Relaxed structures: AlYO3

Films of AlYO3 with (11-20) faces were cut to different thicknesses. Each has the bulk's composition, and bare surfaces. Indices refer to the conventional cell of the ordered crystal (P3m1). The in-plane lattice was held at the bulk's, and all atoms relaxed.

AlYO3 (P3m1), relaxed in PBEsol (Quantum ESPRESSO):
{"group": "P3m1", "cell": {"a": 3.317, "c": 6.228}, "sites": [["Al", "1c", "2/3", "1/3", 0.3224], ["O", "1a", 0, 0, 0.2891], ["O", "1b", "1/3", "2/3", 0.9717], ["O", "1c", "2/3", "1/3", 0.6078], ["Y", "1a", 0, 0, 0.8091]]}

The (11-20) surface of AlYO3 (P3m1), 5.0 Å film, relaxed in PBEsol (Quantum ESPRESSO):
15
Lattice="5.7444 0 0 0 6.2279 0 0 0 16.3161" pbc="T T F"
O 1.909 4.949 5.556
Y 2.685 0.495 6.152
O 1.35 2.19 6.395
Al 1.657 3.851 6.824
O 4.656 6.211 6.86
O 1.93 0.179 8.158
Y 0.182 1.412 8.158
O 0.3 3.949 8.158
O 3.024 3.893 8.158
Al 4.515 4.999 8.158
Al 1.657 3.851 9.492
O 4.656 6.211 9.456
O 1.35 2.19 9.921
Y 2.685 0.495 10.164
O 1.909 4.949 10.761

The (11-20) surface of AlYO3 (P3m1), 6.6 Å film, relaxed in PBEsol (Quantum ESPRESSO):
20
Lattice="5.7444 0 0 0 6.2279 0 0 0 17.9742" pbc="T T F"
O 0.879 2.623 6.349
Y 2.325 1.082 6.358
O 2.486 5.035 6.582
O 3.797 2.45 6.913
O 5.249 5.158 6.918
Al 0.993 4.26 7.103
Al 3.842 4.22 7.385
Y 5.504 1.862 8.208
O 1.596 0.76 8.272
O 1.093 3.69 8.835
O 3.965 3.69 9.139
O 4.468 0.76 9.702
Y 2.632 1.862 9.766
Al 0.97 4.22 10.589
Al 3.865 4.26 10.871
O 0.925 2.45 11.061
O 2.377 5.158 11.056
O 5.359 5.035 11.392
Y 5.197 1.082 11.616
O 3.751 2.623 11.625

The (11-20) surface of AlYO3 (P3m1), 8.3 Å film, relaxed in PBEsol (Quantum ESPRESSO):
25
Lattice="5.7444 0 0 0 6.2279 0 0 0 19.6322" pbc="T T F"
O 0.995 2.272 6.342
Y 2.847 0.91 6.506
O 2.461 4.776 6.593
O 4.627 5.909 6.835
Al 1.043 3.893 6.897
O 3.911 2.603 7.678
Al 3.905 4.47 7.816
Y 0.008 1.092 8.109
O 2.062 0.501 8.315
O 0.135 4.418 8.317
O 4.662 0.432 9.816
Y 2.987 1.821 9.816
O 0.853 2.404 9.816
Al 1.072 4.154 9.816
O 2.926 4.237 9.816
O 2.062 0.501 11.317
O 0.135 4.418 11.315
Y 0.008 1.092 11.523
Al 3.905 4.47 11.816
O 3.911 2.603 11.954
Al 1.043 3.893 12.735
O 4.627 5.909 12.798
O 2.461 4.776 13.04
Y 2.847 0.91 13.126
O 0.995 2.272 13.29

The (11-20) surface of AlYO3 (P3m1), 9.9 Å film, relaxed in PBEsol (Quantum ESPRESSO):
30
Lattice="5.7444 0 0 0 6.2279 0 0 0 21.2903" pbc="T T F"
O 1.848 5.06 5.562
Y 2.642 0.617 6.011
O 1.335 2.341 6.237
O 4.666 0.126 6.672
Al 1.93 3.895 6.817
O 3.557 3.721 7.578
Y 0.026 1.636 7.829
Al 4.713 5.028 7.869
O 1.793 0.366 7.986
O 0.52 4.027 8.196
O 4.626 0.034 9.235
Y 2.588 0.451 9.924
O 0.829 1.957 10.031
Al 0.91 3.712 9.968
O 2.484 4.397 10.336
O 5.356 4.397 10.954
O 3.701 1.957 11.259
Al 3.782 3.712 11.322
Y 5.46 0.451 11.366
O 1.754 0.034 12.055
O 3.393 4.027 13.094
O 4.666 0.366 13.304
Al 1.841 5.028 13.422
Y 2.898 1.636 13.461
O 0.685 3.721 13.712
Al 4.802 3.895 14.473
O 1.794 0.126 14.618
O 4.207 2.341 15.053
Y 5.514 0.617 15.279
O 4.72 5.06 15.728
